Relaxed structures: MoPBr

Sheets with different numbers of (0001) layers were taken from layered MoPBr, stacked as in the bulk. Each sheet stands free in vacuum, and its atoms and in-plane lattice relaxed.

MoPBr (P63mc), relaxed in PBE+D3(BJ):
{"group": "P6_3mc", "cell": {"a": 3.209, "c": 12.285}, "sites": [["Br", "2b", "1/3", "2/3", 0.6081], ["Mo", "2b", "1/3", "2/3", 0.257], ["P", "2b", "1/3", "2/3", 0.8849]]}

A sheet of MoPBr (P63mc), 1 layer, relaxed in PBE+D3(BJ):
3
Lattice="3.2151 0 0 -1.6075 2.7843 0 0 0 16.4031" pbc="T T F"
Br 0 1.856 6.488
Mo 1.608 0.928 8.314
P 0 1.856 9.931

A sheet of MoPBr (P63mc), 2 layers, relaxed in PBE+D3(BJ):
6
Lattice="3.2216 0 0 -1.6108 2.79 0 0 0 22.5518" pbc="T T F"
Br 0 1.86 6.447
Mo 1.611 0.93 8.302
P 0 1.86 9.874
Br 1.611 0.93 12.688
Mo 0 1.86 14.515
P 1.611 0.93 16.087

A sheet of MoPBr (P63mc), 3 layers, relaxed in PBE+D3(BJ):
9
Lattice="3.2202 0 0 -1.6101 2.7888 0 0 0 28.7004" pbc="T T F"
Br 0 1.859 6.47
Mo 1.61 0.93 8.34
P 0 1.859 9.899
Br 1.61 0.93 12.652
Mo 0 1.859 14.482
P 1.61 0.93 16.047
Br 0 1.859 18.805
Mo 1.61 0.93 20.64
P 0 1.859 22.203
